Relaxed structures: In4Ga3As6Sb

In In4Ga3As6Sb, one As atom in 18 (site 2 of 6) was replaced by Se or Sn. All runs used one cell of 42 atoms, in which the atoms and the lattice relaxed.

In4Ga3As6Sb (Cm), relaxed in r2SCAN:
{"group": "Cm", "cell": {"a": 7.337, "b": 4.236, "c": 24.396, "beta": 95.76}, "sites": [["As", "2a", 0.071, 0.5, 0.7131], ["As", "2a", 0.1446, 0, 0.4337], ["As", "2a", 0.213, 0.5, 0.139], ["As", "2a", 0.2869, 0, 0.8607], ["As", "2a", 0.4286, 0, 0.286], ["As", "2a", 0.4974, 0.5, 0.9922], ["Ga", "2a", 0.0375, 0.5, 0.6124], ["Ga", "2a", 0.3214, 0.5, 0.4641], ["Ga", "2a", 0.4637, 0.5, 0.8911], ["In", "2a", 0.1081, 0, 0.3244], ["In", "2a", 0.1768, 0.5, 0.0304], ["In", "2a", 0.2506, 0, 0.7517], ["In", "2a", 0.3925, 0, 0.1774], ["Sb", "2a", 0.3579, 0.5, 0.5737]]}

In4Ga3As6Sb (Cm), relaxed in PBEsol:
{"group": "Cm", "cell": {"a": 7.313, "b": 4.222, "c": 24.317, "beta": 95.76}, "sites": [["As", "2a", 0.0711, 0.5, 0.7132], ["As", "2a", 0.1446, 0, 0.4337], ["As", "2a", 0.213, 0.5, 0.1391], ["As", "2a", 0.2869, 0, 0.8608], ["As", "2a", 0.4286, 0, 0.286], ["As", "2a", 0.4974, 0.5, 0.9922], ["Ga", "2a", 0.0375, 0.5, 0.6123], ["Ga", "2a", 0.3213, 0.5, 0.4639], ["Ga", "2a", 0.4637, 0.5, 0.891], ["In", "2a", 0.1081, 0, 0.3245], ["In", "2a", 0.1768, 0.5, 0.0305], ["In", "2a", 0.2507, 0, 0.7518], ["In", "2a", 0.3925, 0, 0.1774], ["Sb", "2a", 0.3578, 0.5, 0.5735]]}

In4Ga3As6Sb (Cm), relaxed in r2SCAN+D3(BJ):
{"group": "Cm", "cell": {"a": 7.3, "b": 4.214, "c": 24.28, "beta": 95.76}, "sites": [["As", "2a", 0.0027, 0, 0.0079], ["As", "2a", 0.0714, 0.5, 0.714], ["As", "2a", 0.2131, 0.5, 0.1392], ["As", "2a", 0.287, 0, 0.861], ["As", "2a", 0.3554, 0.5, 0.5662], ["As", "2a", 0.429, 0, 0.287], ["Ga", "2a", 0.0363, 0, 0.109], ["Ga", "2a", 0.1786, 0, 0.5359], ["Ga", "2a", 0.4625, 0, 0.3876], ["In", "2a", 0.1075, 0.5, 0.8226], ["In", "2a", 0.2494, 0.5, 0.2482], ["In", "2a", 0.3232, 0, 0.9696], ["In", "2a", 0.3918, 0.5, 0.6754], ["Sb", "2a", 0.1421, 0, 0.4264]]}

Se substituting for As (site 2 of 6) in In4Ga3As6Sb (Cm), 1 in 18, relaxed in r2SCAN:
42
Lattice="-6.3792 3.6817 -0.0012 -6.3803 -3.6837 -0.0024 2.1336 1.2318 24.294" pbc="T T T"
As -8.497 0.004 0.209
As -4.256 -0.017 0.21
As -0.015 0.006 0.212
Ga -8.507 -0.002 2.694
Ga -4.253 0 2.695
Ga 0.001 0 2.696
As -4.253 -2.456 3.392
As -6.38 1.227 3.392
As -2.126 1.228 3.393
In -4.252 -2.455 6.05
In -6.378 1.227 6.05
In -2.125 1.228 6.051
As -6.38 -1.228 6.97
As -2.126 -1.228 6.971
As -4.252 2.455 6.971
Ga -6.376 -1.226 9.421
Ga -2.122 -1.226 9.422
Ga -4.248 2.457 9.422
Sb -8.502 0.001 10.343
Sb -4.249 0.002 10.341
Sb 0.004 0.002 10.342
Ga -8.501 0.002 13.003
Ga -4.248 0.003 12.999
Ga 0.006 0.003 13
As -4.251 -2.452 13.723
As -6.373 1.23 13.723
As -2.122 1.228 13.724
In -4.256 -2.444 16.363
In -6.359 1.239 16.363
In -2.117 1.219 16.364
As -6.385 -1.216 17.308
As -8.498 2.443 17.308
As -4.231 2.467 17.309
In -6.308 -1.268 19.921
In -2.125 -1.146 19.923
In -4.319 2.416 19.922
Se -8.503 0.001 20.92
As -4.25 0.002 20.941
As -6.375 3.683 20.941
In -4.248 0.002 23.596
In 0.005 0.003 23.598
In -8.502 0.001 23.687

Se substituting for As (site 2 of 6) in In4Ga3As6Sb (Cm), 1 in 18, relaxed in PBEsol:
42
Lattice="-6.3568 3.6755 0.0005 -6.3521 -3.6674 0.001 2.1144 1.2208 24.2052" pbc="T T T"
As -8.463 0.011 0.212
As -4.238 -0.012 0.212
As -0.014 0.006 0.212
Ga -8.476 0.004 2.69
Ga -4.238 0.004 2.689
Ga -6.356 3.673 2.689
As -10.59 1.23 3.381
As -6.355 1.228 3.382
As -2.118 1.226 3.38
In -4.237 -2.447 6.027
In -6.358 1.226 6.028
In -2.122 1.224 6.026
As -6.356 -1.221 6.946
As -2.12 -1.224 6.946
As -4.24 2.449 6.946
Ga -6.353 -1.219 9.392
Ga -2.116 -1.222 9.392
Ga -4.236 2.451 9.392
Sb -8.47 0.007 10.316
Sb -4.234 0.004 10.311
Sb 0.002 0.001 10.311
Ga -8.474 0.004 12.967
Ga -4.238 0.002 12.96
Ga -0.002 -0.001 12.959
As -4.238 -2.445 13.674
As -6.354 1.228 13.675
As -2.12 1.222 13.674
In -4.247 -2.436 16.306
In -6.34 1.237 16.307
In -2.117 1.21 16.306
As -6.366 -1.21 17.246
As -8.472 2.438 17.246
As -4.22 2.461 17.246
In -2.124 -1.15 19.85
In -4.313 2.407 19.849
In -6.295 -1.261 19.85
Se -8.477 0.003 20.843
As -4.239 0 20.868
As -0.004 -0.001 20.868
In -4.242 0 23.511
In -0.005 -0.003 23.51
In -8.479 0.002 23.59

Se substituting for As (site 2 of 6) in In4Ga3As6Sb (Cm), 1 in 18, relaxed in r2SCAN+D3(BJ):
42
Lattice="-6.346 3.6669 -0.0002 -6.3434 -3.6624 -0.0005 2.1158 1.2216 24.1719" pbc="T T T"
As -8.451 0.008 0.213
As -4.233 -0.014 0.214
As -0.015 0.005 0.214
Ga -8.462 0.001 2.685
Ga -4.232 0.001 2.685
Ga -6.347 3.665 2.685
As -10.575 1.224 3.374
As -6.345 1.224 3.376
As -2.117 1.223 3.375
In -4.23 -2.443 6.018
In -6.346 1.223 6.019
In -2.117 1.222 6.018
As -6.345 -1.22 6.936
As -2.116 -1.221 6.936
As -4.232 2.444 6.937
Ga -6.341 -1.217 9.376
Ga -2.111 -1.219 9.376
Ga -4.227 2.447 9.377
Sb -8.456 0.005 10.296
Sb -4.226 0.004 10.293
Sb 0.004 0.002 10.293
Ga -8.457 0.004 12.941
Ga -4.228 0.003 12.936
Ga 0.002 0.001 12.936
As -4.228 -2.44 13.652
As -6.341 1.226 13.653
As -2.113 1.222 13.652
In -4.235 -2.431 16.279
In -6.326 1.235 16.28
In -2.109 1.211 16.279
As -6.352 -1.208 17.223
As -8.454 2.434 17.223
As -4.21 2.456 17.224
In -6.279 -1.261 19.823
In -2.118 -1.144 19.823
In -4.303 2.403 19.823
Se -8.461 0.002 20.818
As -4.231 0.001 20.841
As -0.001 0 20.841
In -4.232 0.001 23.481
In -0.002 -0.001 23.482
In -8.462 0.002 23.567

Sn substituting for As (site 2 of 6) in In4Ga3As6Sb (Cm), 1 in 18, relaxed in r2SCAN:
42
Lattice="-6.363 3.6703 0.0005 -6.3659 -3.6754 0.001 2.1192 1.2235 24.4657" pbc="T T T"
As -8.468 0.007 0.267
As -4.243 -0.023 0.267
As -0.018 0.01 0.266
Ga -8.467 0.008 2.718
Ga -4.243 -0.024 2.718
Ga -0.02 0.011 2.717
As -10.607 1.206 3.456
As -6.353 1.228 3.456
As -2.133 1.23 3.455
In -10.607 1.215 6.099
In -6.36 1.224 6.099
In -2.126 1.226 6.098
As -6.366 -1.228 7.032
As -2.124 -1.225 7.032
As -4.244 2.446 7.045
Ga -6.363 -1.228 9.476
Ga -2.121 -1.223 9.475
Ga -4.243 2.446 9.486
Sb -8.486 -0.004 10.41
Sb -4.245 -0.005 10.421
Sb -0.004 0 10.42
Ga -8.487 -0.004 13.068
Ga -4.245 -0.004 13.084
Ga -0.003 -0.001 13.084
As -10.603 1.214 13.813
As -6.372 1.217 13.813
As -2.124 1.23 13.812
In -10.593 1.209 16.467
In -6.381 1.212 16.466
In -2.124 1.241 16.466
As -6.345 -1.241 17.403
As -2.125 -1.201 17.402
As -4.268 2.432 17.404
In -6.305 -1.261 20.038
In -2.122 -1.156 20.037
In -4.305 2.41 20.04
Sn -8.489 -0.005 21.127
As -4.244 -0.004 21.076
As -0.003 0 21.076
In -4.245 -0.003 23.753
In -0.003 -0.001 23.753
In -8.489 -0.005 23.865

Sn substituting for As (site 2 of 6) in In4Ga3As6Sb (Cm), 1 in 18, relaxed in PBEsol:
42
Lattice="-6.3414 3.6584 0.0004 -6.3438 -3.6626 0.0007 2.1126 1.2197 24.3823" pbc="T T T"
As -8.438 0.008 0.262
As -4.228 -0.023 0.262
As -0.019 0.011 0.262
Ga -8.436 0.009 2.711
Ga -4.228 -0.024 2.711
Ga -0.02 0.012 2.711
As -10.57 1.202 3.439
As -6.329 1.226 3.439
As -2.127 1.227 3.438
In -10.57 1.211 6.073
In -6.337 1.221 6.073
In -2.119 1.223 6.073
As -6.343 -1.223 7.004
As -2.115 -1.22 7.003
As -4.228 2.438 7.02
Ga -6.341 -1.224 9.443
Ga -2.115 -1.219 9.443
Ga -4.23 2.438 9.457
Sb -8.456 -0.003 10.378
Sb -4.23 -0.005 10.39
Sb -0.004 0 10.389
Ga -8.458 -0.003 13.028
Ga -4.23 -0.004 13.045
Ga -0.003 0 13.045
As -10.566 1.211 13.768
As -6.35 1.214 13.767
As -2.117 1.226 13.767
In -10.556 1.205 16.412
In -6.361 1.207 16.41
In -2.117 1.238 16.411
As -6.323 -1.237 17.345
As -2.118 -1.196 17.345
As -4.254 2.424 17.348
In -6.283 -1.256 19.971
In -2.114 -1.152 19.97
In -4.29 2.403 19.974
As -4.229 -0.004 21.002
As -0.003 0.001 21.002
Sn -8.459 -0.004 21.057
In -4.23 -0.003 23.664
In -0.002 -0.001 23.664
In -8.458 -0.004 23.786

Sn substituting for As (site 2 of 6) in In4Ga3As6Sb (Cm), 1 in 18, relaxed in r2SCAN+D3(BJ):
42
Lattice="-6.3296 3.6455 0.0014 -6.3373 -3.6589 0.0027 2.1046 1.2151 24.3506" pbc="T T T"
As -8.426 0.002 0.27
As -4.224 -0.027 0.269
As -0.02 0.01 0.268
Ga -8.426 0.002 2.71
Ga -4.224 -0.028 2.71
Ga -0.021 0.011 2.708
As -10.557 1.191 3.441
As -6.322 1.216 3.44
As -2.124 1.221 3.439
In -10.556 1.199 6.072
In -6.33 1.212 6.07
In -2.117 1.217 6.069
As -6.34 -1.228 7.001
As -2.118 -1.222 7
As -4.226 2.427 7.015
Ga -6.329 -1.223 9.434
Ga -2.109 -1.215 9.432
Ga -4.218 2.431 9.444
Sb -8.447 -0.01 10.365
Sb -4.226 -0.009 10.375
Sb -0.006 -0.001 10.374
Ga -8.448 -0.011 13.009
Ga -4.227 -0.008 13.025
Ga -0.006 -0.002 13.023
As -10.553 1.199 13.747
As -6.343 1.204 13.745
As -2.116 1.22 13.745
In -10.543 1.193 16.387
In -6.353 1.199 16.385
In -2.116 1.232 16.385
As -6.319 -1.241 17.321
As -2.119 -1.197 17.32
As -4.25 2.413 17.323
In -6.279 -1.259 19.943
In -2.115 -1.154 19.941
In -4.285 2.392 19.945
Sn -8.452 -0.013 21.034
As -4.228 -0.011 20.979
As -0.008 -0.001 20.978
In -4.229 -0.009 23.641
In -0.007 -0.004 23.639
In -8.452 -0.013 23.759
